Relaxed structures: Sn4S7Se

Hydrostatic pressure was applied to Sn4S7Se. The atoms and the lattice relaxed at each pressure.

Sn4S7Se (R3m), relaxed in r2SCAN:
{"group": "R3m", "cell": {"a": 7.451, "c": 18.056}, "sites": [["S", "3a", 0, 0, 0.1273], ["S", "9b", 0.0115, 0.5057, 0.1256], ["S", "9b", 0.172, 0.344, 0.9563], ["Se", "3a", 0, 0, 0.6297], ["Sn", "3a", 0, 0, 0.3742], ["Sn", "9b", 0.0018, 0.5009, 0.8744]]}

Sn4S7Se (R3m), at 1.5 GPa, relaxed in r2SCAN:
{"group": "R3m", "cell": {"a": 7.37, "c": 17.874}, "sites": [["S", "3a", 0, 0, 0.126], ["S", "9b", 0.0077, 0.5039, 0.1252], ["S", "9b", 0.1701, 0.3402, 0.9567], ["Se", "3a", 0, 0, 0.6311], ["Sn", "3a", 0, 0, 0.3741], ["Sn", "9b", 0.0016, 0.5008, 0.8744]]}

Sn4S7Se (R3m), at 1.5 GPa, relaxed in PBEsol:
{"group": "R3m", "cell": {"a": 7.309, "c": 17.708}, "sites": [["S", "3a", 0, 0, 0.1245], ["S", "9b", 0.0035, 0.5018, 0.1245], ["S", "9b", 0.1679, 0.3358, 0.9572], ["Se", "3a", 0, 0, 0.6332], ["Sn", "3a", 0, 0, 0.374], ["Sn", "9b", 0.0014, 0.5007, 0.8744]]}

Sn4S7Se (R3m), at 3 GPa, relaxed in r2SCAN:
{"group": "R3m", "cell": {"a": 7.3, "c": 17.717}, "sites": [["S", "3a", 0, 0, 0.1248], ["S", "9b", 0.0044, 0.5022, 0.1248], ["S", "9b", 0.1684, 0.3368, 0.9571], ["Se", "3a", 0, 0, 0.6324], ["Sn", "3a", 0, 0, 0.3741], ["Sn", "9b", 0.0015, 0.5008, 0.8744]]}

Sn4S7Se (R3m), at 3 GPa, relaxed in PBEsol:
{"group": "R3m", "cell": {"a": 7.232, "c": 17.545}, "sites": [["S", "3a", 0, 0, 0.1231], ["S", "9b", 0.0015, 0.5008, 0.6243], ["S", "9b", 0.1669, 0.3337, 0.4574], ["Se", "3a", 0, 0, 0.6347], ["Sn", "3a", 0, 0, 0.3739], ["Sn", "9b", 0.0012, 0.5006, 0.8744]]}

Sn4S7Se (R3m), at 4.5 GPa, relaxed in r2SCAN:
{"group": "R3m", "cell": {"a": 7.236, "c": 17.577}, "sites": [["S", "3a", 0, 0, 0.1237], ["S", "9b", 0.0014, 0.5007, 0.1245], ["S", "9b", 0.1668, 0.3337, 0.9574], ["Se", "3a", 0, 0, 0.6334], ["Sn", "3a", 0, 0, 0.374], ["Sn", "9b", 0.0014, 0.5007, 0.8744]]}

Sn4S7Se (R3m), at 4.5 GPa, relaxed in PBEsol:
{"group": "R3m", "cell": {"a": 7.165, "c": 17.401}, "sites": [["S", "3a", 0, 0, 0.1219], ["S", "9b", 0.005, 0.5025, 0.6247], ["S", "9b", 0.1686, 0.3372, 0.457], ["Se", "3a", 0, 0, 0.636], ["Sn", "3a", 0, 0, 0.3739], ["Sn", "9b", 0.0011, 0.5006, 0.8744]]}

Sn4S7Se (R3m), at 6 GPa, relaxed in r2SCAN:
{"group": "R3m", "cell": {"a": 7.179, "c": 17.452}, "sites": [["S", "3a", 0, 0, 0.1228], ["S", "9b", 0.0024, 0.5012, 0.6244], ["S", "9b", 0.1673, 0.3347, 0.4575], ["Se", "3a", 0, 0, 0.6344], ["Sn", "3a", 0, 0, 0.374], ["Sn", "9b", 0.0014, 0.5007, 0.8743]]}

Sn4S7Se (R3m), at 6 GPa, relaxed in PBEsol:
{"group": "R3m", "cell": {"a": 7.105, "c": 17.274}, "sites": [["S", "3a", 0, 0, 0.1208], ["S", "9b", 0.0082, 0.5041, 0.625], ["S", "9b", 0.1701, 0.3402, 0.4567], ["Se", "3a", 0, 0, 0.6371], ["Sn", "3a", 0, 0, 0.3738], ["Sn", "9b", 0.001, 0.5005, 0.8744]]}
